Computed properties of BiCoO2S (Pmm2)

The starting structure is that of BiCoO3 (P4mm), with 1/3 of the O replaced by S in one ordered arrangement.

VASP relaxed the cell in rev-vdW-DF2, with PBE PAW potentials (O, S, Co, Bi_d), a 520 eV cutoff, Gaussian smearing of 0.1 eV.

Computing times, on virtual CPUs of a shared server
Method | k-points | One run
rev-vdW-DF2 (VASP) | 7×7×7 | 3.2 min on 16 CPUs
One run is the wall time to compute the 10-atom cell from scratch, at fixed geometry with those k-points, plus any analysis of its bands, orbitals and charges, which differs between methods.

A machine-learned potential finds that this structure, once disturbed, distorts and gains at least 190 meV per atom. The formation energy's elemental references include the S8 molecule. Bulk BiCoO2S was computed with one antiparallel order, which can lower its symmetry. At its relaxed geometry under rev-vdW-DF2, the parallel order ends about 135 meV per magnetic atom higher, and no other order was tried.

data_BiCoO2S
_symmetry_space_group_name_H-M 'Pmm2'
_symmetry_Int_Tables_number 25
_cell_length_a 3.577
_cell_length_b 4.246
_cell_length_c 4.906
_cell_angle_alpha 90
_cell_angle_beta 90
_cell_angle_gamma 90
loop_
_atom_site_label
_atom_site_fract_x
_atom_site_fract_y
_atom_site_fract_z
O1 0 0.5 0.2368
O2 0.5 0.5 0.7923
S1 0.5 0 0.3512
Co1 0.5 0.5 0.4271
Bi1 0 0 0.9641

Co has 3 O at 1.79 to 2.02 and 2 S at 2.16 Å; Bi has 6 O at 2.51 to 2.90 and 2 S at 2.61 Å.

Formation energy (eV/atom): rev-vdW-DF2 gives −0.687
Volume per atom (Å³): rev-vdW-DF2 gives 14.90

It has no band gap in rev-vdW-DF2.